Relaxed structures: Ba2MgInAu4Zn4

In Ba2MgInAu4Zn4, every In atom was replaced by Li, Ag or Cd. Each began in the structure of Ba2MgInAu4Zn4, and the atoms and the lattice relaxed within its symmetry.

Ba2MgInAu4Zn4 (C2/m), relaxed in r2SCAN+rVV10:
{"group": "C2/m", "cell": {"a": 17.068, "b": 4.502, "c": 7.823, "beta": 116.68}, "sites": [["Au", "4i", 0.0921, 0, 0.4303], ["Au", "4i", 0.0937, 0.5, 0.9269], ["Ba", "4i", 0.2499, 0.5, 0.7497], ["In", "2a", 0, 0, 0], ["Mg", "2d", 0, 0.5, 0.5], ["Zn", "4i", 0.0898, 0, 0.757], ["Zn", "4i", 0.0918, 0.5, 0.2623]]}

Ba2MgInAu4Zn4 (C2/m), relaxed in HISS:
{"group": "C2/m", "cell": {"a": 17.265, "b": 4.551, "c": 7.922, "beta": 116.67}, "sites": [["Au", "4i", 0.0917, 0, 0.4302], ["Au", "4i", 0.0924, 0.5, 0.9266], ["Ba", "4i", 0.2497, 0.5, 0.7496], ["In", "2a", 0, 0, 0], ["Mg", "2d", 0, 0.5, 0.5], ["Zn", "4i", 0.0891, 0, 0.757], ["Zn", "4i", 0.0906, 0.5, 0.261]]}

Ba2MgInAu4Zn4 (C2/m), relaxed in HSE06:
{"group": "C2/m", "cell": {"a": 17.259, "b": 4.565, "c": 7.941, "beta": 116.73}, "sites": [["Au", "4i", 0.0922, 0, 0.431], ["Au", "4i", 0.0932, 0.5, 0.927], ["Ba", "4i", 0.2498, 0.5, 0.7496], ["In", "2a", 0, 0, 0], ["Mg", "2d", 0, 0.5, 0.5], ["Zn", "4i", 0.0897, 0, 0.7574], ["Zn", "4i", 0.0914, 0.5, 0.2621]]}

Ba2LiMgAu4Zn4 (C2/m), relaxed in PBEsol:
{"group": "C2/m", "cell": {"a": 16.662, "b": 4.492, "c": 7.817, "beta": 117.75}, "sites": [["Au", "4i", 0.0932, 0, 0.7592], ["Au", "4i", 0.0959, 0.5, 0.2647], ["Ba", "4i", 0.2487, 0, 0.2456], ["Li", "2a", 0, 0, 0], ["Mg", "2d", 0, 0.5, 0.5], ["Zn", "4i", 0.0843, 0.5, 0.9229], ["Zn", "4i", 0.0886, 0, 0.4196]]}

Ba2LiMgAu4Zn4 (C2/m), relaxed in r2SCAN+rVV10:
{"group": "C2/m", "cell": {"a": 16.808, "b": 4.495, "c": 7.821, "beta": 117.56}, "sites": [["Au", "4i", 0.0928, 0, 0.7584], ["Au", "4i", 0.095, 0.5, 0.2636], ["Ba", "4i", 0.2485, 0, 0.2458], ["Li", "2a", 0, 0, 0], ["Mg", "2d", 0, 0.5, 0.5], ["Zn", "4i", 0.0837, 0.5, 0.9219], ["Zn", "4i", 0.0871, 0, 0.4181]]}

Ba2LiMgAu4Zn4 (C2/m), relaxed in HISS:
{"group": "C2/m", "cell": {"a": 17.009, "b": 4.56, "c": 7.938, "beta": 117.65}, "sites": [["Au", "4i", 0.0923, 0, 0.7577], ["Au", "4i", 0.0949, 0.5, 0.2641], ["Ba", "4i", 0.2487, 0, 0.246], ["Li", "2a", 0, 0, 0], ["Mg", "2d", 0, 0.5, 0.5], ["Zn", "4i", 0.0834, 0.5, 0.9222], ["Zn", "4i", 0.087, 0, 0.4179]]}

Ba2LiMgAu4Zn4 (C2/m), relaxed in HSE06:
{"group": "C2/m", "cell": {"a": 16.991, "b": 4.567, "c": 7.95, "beta": 117.73}, "sites": [["Au", "4i", 0.0928, 0, 0.7581], ["Au", "4i", 0.0955, 0.5, 0.2647], ["Ba", "4i", 0.2488, 0, 0.2459], ["Li", "2a", 0, 0, 0], ["Mg", "2d", 0, 0.5, 0.5], ["Zn", "4i", 0.0834, 0.5, 0.9222], ["Zn", "4i", 0.0873, 0, 0.418]]}

Ba2MgAgAu4Zn4 (C2/m), relaxed in PBEsol:
{"group": "C2/m", "cell": {"a": 16.723, "b": 4.474, "c": 7.827, "beta": 117.78}, "sites": [["Ag", "2a", 0, 0, 0], ["Au", "4i", 0.0934, 0, 0.7567], ["Au", "4i", 0.0982, 0.5, 0.269], ["Ba", "4i", 0.2475, 0, 0.2434], ["Mg", "2d", 0, 0.5, 0.5], ["Zn", "4i", 0.0831, 0.5, 0.9231], ["Zn", "4i", 0.0895, 0, 0.4201]]}

Ba2MgAgAu4Zn4 (C2/m), relaxed in r2SCAN+rVV10:
{"group": "C2/m", "cell": {"a": 16.856, "b": 4.483, "c": 7.839, "beta": 117.63}, "sites": [["Ag", "2a", 0, 0, 0], ["Au", "4i", 0.0934, 0, 0.7562], ["Au", "4i", 0.0975, 0.5, 0.2683], ["Ba", "4i", 0.2477, 0, 0.2441], ["Mg", "2d", 0, 0.5, 0.5], ["Zn", "4i", 0.0832, 0.5, 0.9225], ["Zn", "4i", 0.088, 0, 0.4185]]}

Ba2MgAgAu4Zn4 (C2/m), relaxed in HISS:
{"group": "C2/m", "cell": {"a": 17.071, "b": 4.542, "c": 7.956, "beta": 117.73}, "sites": [["Ag", "2a", 0, 0, 0], ["Au", "4i", 0.0927, 0, 0.7549], ["Au", "4i", 0.0971, 0.5, 0.2684], ["Ba", "4i", 0.2478, 0, 0.2441], ["Mg", "2d", 0, 0.5, 0.5], ["Zn", "4i", 0.0822, 0.5, 0.9224], ["Zn", "4i", 0.0877, 0, 0.418]]}

Ba2MgAgAu4Zn4 (C2/m), relaxed in HSE06:
{"group": "C2/m", "cell": {"a": 17.06, "b": 4.55, "c": 7.97, "beta": 117.81}, "sites": [["Ag", "2a", 0, 0, 0], ["Au", "4i", 0.0932, 0, 0.7551], ["Au", "4i", 0.0979, 0.5, 0.2692], ["Ba", "4i", 0.2478, 0, 0.244], ["Mg", "2d", 0, 0.5, 0.5], ["Zn", "4i", 0.0824, 0.5, 0.9224], ["Zn", "4i", 0.0881, 0, 0.4182]]}

Ba2MgCdAu4Zn4 (C2/m), relaxed in PBEsol:
{"group": "C2/m", "cell": {"a": 16.806, "b": 4.505, "c": 7.847, "beta": 117.63}, "sites": [["Au", "4i", 0.093, 0, 0.4306], ["Au", "4i", 0.0961, 0.5, 0.9275], ["Ba", "4i", 0.2489, 0, 0.2504], ["Cd", "2a", 0, 0, 0], ["Mg", "2d", 0, 0.5, 0.5], ["Zn", "4i", 0.0889, 0.5, 0.2557], ["Zn", "4i", 0.0906, 0, 0.7585]]}

Ba2MgCdAu4Zn4 (C2/m), relaxed in r2SCAN+rVV10:
{"group": "C2/m", "cell": {"a": 16.947, "b": 4.507, "c": 7.853, "beta": 117.31}, "sites": [["Au", "4i", 0.0924, 0, 0.4304], ["Au", "4i", 0.0955, 0.5, 0.9272], ["Ba", "4i", 0.2489, 0, 0.2502], ["Cd", "2a", 0, 0, 0], ["Mg", "2d", 0, 0.5, 0.5], ["Zn", "4i", 0.0885, 0.5, 0.2559], ["Zn", "4i", 0.0895, 0, 0.7576]]}

Ba2MgCdAu4Zn4 (C2/m), relaxed in HISS:
{"group": "C2/m", "cell": {"a": 17.133, "b": 4.569, "c": 7.963, "beta": 117.46}, "sites": [["Au", "4i", 0.092, 0, 0.4302], ["Au", "4i", 0.095, 0.5, 0.9267], ["Ba", "4i", 0.2491, 0, 0.2504], ["Cd", "2a", 0, 0, 0], ["Mg", "2d", 0, 0.5, 0.5], ["Zn", "4i", 0.0875, 0.5, 0.2546], ["Zn", "4i", 0.0888, 0, 0.7571]]}

Ba2MgCdAu4Zn4 (C2/m), relaxed in HSE06:
{"group": "C2/m", "cell": {"a": 17.117, "b": 4.581, "c": 7.982, "beta": 117.51}, "sites": [["Au", "4i", 0.0926, 0, 0.4312], ["Au", "4i", 0.0957, 0.5, 0.9273], ["Ba", "4i", 0.2491, 0, 0.2503], ["Cd", "2a", 0, 0, 0], ["Mg", "2d", 0, 0.5, 0.5], ["Zn", "4i", 0.088, 0.5, 0.2556], ["Zn", "4i", 0.0891, 0, 0.7575]]}

Ba2MgCdAu4Zn4 (C2/m), held on the lattice of Ba2MgInAu4Zn4, relaxed in r2SCAN:
{"group": "C2/m", "cell": {"a": 17.206, "b": 4.523, "c": 7.858, "beta": 116.53}, "sites": [["Au", "4i", 0.0916, 0, 0.4294], ["Au", "4i", 0.0951, 0.5, 0.9264], ["Ba", "4i", 0.249, 0, 0.25], ["Cd", "2a", 0, 0, 0], ["Mg", "2d", 0, 0.5, 0.5], ["Zn", "4i", 0.0881, 0.5, 0.2551], ["Zn", "4i", 0.0887, 0, 0.7566]]}

Ba2MgCdAu4Zn4 (C2/m), held on the lattice of Ba2MgInAu4Zn4, relaxed in PBEsol:
{"group": "C2/m", "cell": {"a": 16.927, "b": 4.503, "c": 7.819, "beta": 116.95}, "sites": [["Au", "4i", 0.0924, 0, 0.4296], ["Au", "4i", 0.0956, 0.5, 0.9269], ["Ba", "4i", 0.249, 0, 0.2503], ["Cd", "2a", 0, 0, 0], ["Mg", "2d", 0, 0.5, 0.5], ["Zn", "4i", 0.0885, 0.5, 0.2551], ["Zn", "4i", 0.0901, 0, 0.758]]}

Ba2MgCdAu4Zn4 (C2/m), held on the lattice of Ba2MgInAu4Zn4, relaxed in r2SCAN+rVV10:
{"group": "C2/m", "cell": {"a": 17.068, "b": 4.502, "c": 7.823, "beta": 116.69}, "sites": [["Au", "4i", 0.0919, 0, 0.4295], ["Au", "4i", 0.0952, 0.5, 0.9267], ["Ba", "4i", 0.249, 0, 0.2501], ["Cd", "2a", 0, 0, 0], ["Mg", "2d", 0, 0.5, 0.5], ["Zn", "4i", 0.0883, 0.5, 0.2554], ["Zn", "4i", 0.0892, 0, 0.7572]]}

Ba2MgCdAu4Zn4 (C2/m), held on the lattice of Ba2MgInAu4Zn4, relaxed in HISS:
{"group": "C2/m", "cell": {"a": 17.273, "b": 4.551, "c": 7.92, "beta": 116.68}, "sites": [["Au", "4i", 0.0913, 0, 0.4289], ["Au", "4i", 0.0947, 0.5, 0.9259], ["Ba", "4i", 0.2491, 0, 0.2503], ["Cd", "2a", 0, 0, 0], ["Mg", "2d", 0, 0.5, 0.5], ["Zn", "4i", 0.0872, 0.5, 0.2538], ["Zn", "4i", 0.0886, 0, 0.7565]]}

Ba2MgCdAu4Zn4 (C2/m), held on the lattice of Ba2MgInAu4Zn4, relaxed in HSE06:
{"group": "C2/m", "cell": {"a": 17.259, "b": 4.565, "c": 7.94, "beta": 116.74}, "sites": [["Au", "4i", 0.0918, 0, 0.4297], ["Au", "4i", 0.0954, 0.5, 0.9265], ["Ba", "4i", 0.2491, 0, 0.2502], ["Cd", "2a", 0, 0, 0], ["Mg", "2d", 0, 0.5, 0.5], ["Zn", "4i", 0.0877, 0.5, 0.2547], ["Zn", "4i", 0.0889, 0, 0.7569]]}
